Relaxed structures: InAl2As3

In InAl2As3, every In atom was replaced by B or Ga. Each began in the structure of InAl2As3, and the atoms and the lattice relaxed within its symmetry.

InAl2As3 (P3m1), relaxed in r2SCAN-L (VASP):
{"group": "P3m1", "cell": {"a": 4.115, "c": 10.103}, "sites": [["Al", "1b", "1/3", "2/3", 0.6604], ["Al", "1c", "2/3", "1/3", 0.3403], ["As", "1a", 0, 0, 0.7358], ["As", "1b", "1/3", "2/3", 0.4167], ["As", "1c", "2/3", "1/3", 0.0989], ["In", "1a", 0, 0, 0.998]]}

InAl2As3 (P3m1), relaxed in BLYP (SIESTA):
{"group": "P3m1", "cell": {"a": 4.237, "c": 10.403}, "sites": [["Al", "1b", "1/3", "2/3", 0.6604], ["Al", "1c", "2/3", "1/3", 0.3397], ["As", "1a", 0, 0, 0.7364], ["As", "1b", "1/3", "2/3", 0.4168], ["As", "1c", "2/3", "1/3", 0.0981], ["In", "1a", 0, 0, 0.9986]]}

BAl2As3 (P3m1), relaxed in r2SCAN-L (VASP):
{"group": "P3m1", "cell": {"a": 3.814, "c": 9.474}, "sites": [["Al", "1b", "1/3", "2/3", 0.677], ["Al", "1c", "2/3", "1/3", 0.3223], ["As", "1a", 0, 0, 0.7742], ["As", "1b", "1/3", "2/3", 0.4199], ["As", "1c", "2/3", "1/3", 0.0628], ["B", "1a", 0, 0, 0.9938]]}

GaAl2As3 (P3m1), relaxed in r2SCAN-L (VASP):
{"group": "P3m1", "cell": {"a": 4.016, "c": 9.824}, "sites": [["Al", "1b", "1/3", "2/3", 0.667], ["Al", "1c", "2/3", "1/3", 0.3337], ["As", "1a", 0, 0, 0.749], ["As", "1b", "1/3", "2/3", 0.4165], ["As", "1c", "2/3", "1/3", 0.084], ["Ga", "1a", 0, 0, 0.9998]]}

GaAl2As3 (P3m1), relaxed in BLYP (SIESTA):
{"group": "P3m1", "cell": {"a": 4.138, "c": 10.13}, "sites": [["Al", "1b", "1/3", "2/3", 0.6667], ["Al", "1c", "2/3", "1/3", 0.3342], ["As", "1a", 0, 0, 0.7481], ["As", "1b", "1/3", "2/3", 0.4166], ["As", "1c", "2/3", "1/3", 0.0849], ["Ga", "1a", 0, 0, 0.9994]]}

GaAl2As3 (P3m1), held on the lattice of InAl2As3, relaxed in r2SCAN (VASP):
{"group": "P3m1", "cell": {"a": 4.112, "c": 10.095}, "sites": [["Al", "1b", "1/3", "2/3", 0.667], ["Al", "1c", "2/3", "1/3", 0.3335], ["As", "1a", 0, 0, 0.7495], ["As", "1b", "1/3", "2/3", 0.4167], ["As", "1c", "2/3", "1/3", 0.0838], ["Ga", "1a", 0, 0, 0.9996]]}

GaAl2As3 (P3m1), held on the lattice of InAl2As3, relaxed in PBEsol (Quantum ESPRESSO):
{"group": "P3m1", "cell": {"a": 4.11, "c": 10.077}, "sites": [["Al", "1b", "1/3", "2/3", 0.667], ["Al", "1c", "2/3", "1/3", 0.3334], ["As", "1a", 0, 0, 0.7498], ["As", "1b", "1/3", "2/3", 0.4166], ["As", "1c", "2/3", "1/3", 0.0835], ["Ga", "1a", 0, 0, 0.9997]]}

GaAl2As3 (P3m1), held on the lattice of InAl2As3, relaxed in LDA (GPAW):
{"group": "P3m1", "cell": {"a": 4.074, "c": 9.981}, "sites": [["Al", "1b", "1/3", "2/3", 0.6671], ["Al", "1c", "2/3", "1/3", 0.3335], ["As", "1a", 0, 0, 0.7495], ["As", "1b", "1/3", "2/3", 0.4167], ["As", "1c", "2/3", "1/3", 0.0836], ["Ga", "1a", 0, 0, 0.9995]]}

GaAl2As3 (P3m1), held on the lattice of InAl2As3, relaxed in r2SCAN-L (VASP):
{"group": "P3m1", "cell": {"a": 4.115, "c": 10.101}, "sites": [["Al", "1b", "1/3", "2/3", 0.6667], ["Al", "1c", "2/3", "1/3", 0.3337], ["As", "1a", 0, 0, 0.7489], ["As", "1b", "1/3", "2/3", 0.4168], ["As", "1c", "2/3", "1/3", 0.0844], ["Ga", "1a", 0, 0, 0.9995]]}

GaAl2As3 (P3m1), held on the lattice of InAl2As3, relaxed in BLYP (SIESTA):
{"group": "P3m1", "cell": {"a": 4.237, "c": 10.403}, "sites": [["Al", "1b", "1/3", "2/3", 0.6663], ["Al", "1c", "2/3", "1/3", 0.3343], ["As", "1a", 0, 0, 0.7478], ["As", "1b", "1/3", "2/3", 0.4167], ["As", "1c", "2/3", "1/3", 0.0854], ["Ga", "1a", 0, 0, 0.9995]]}
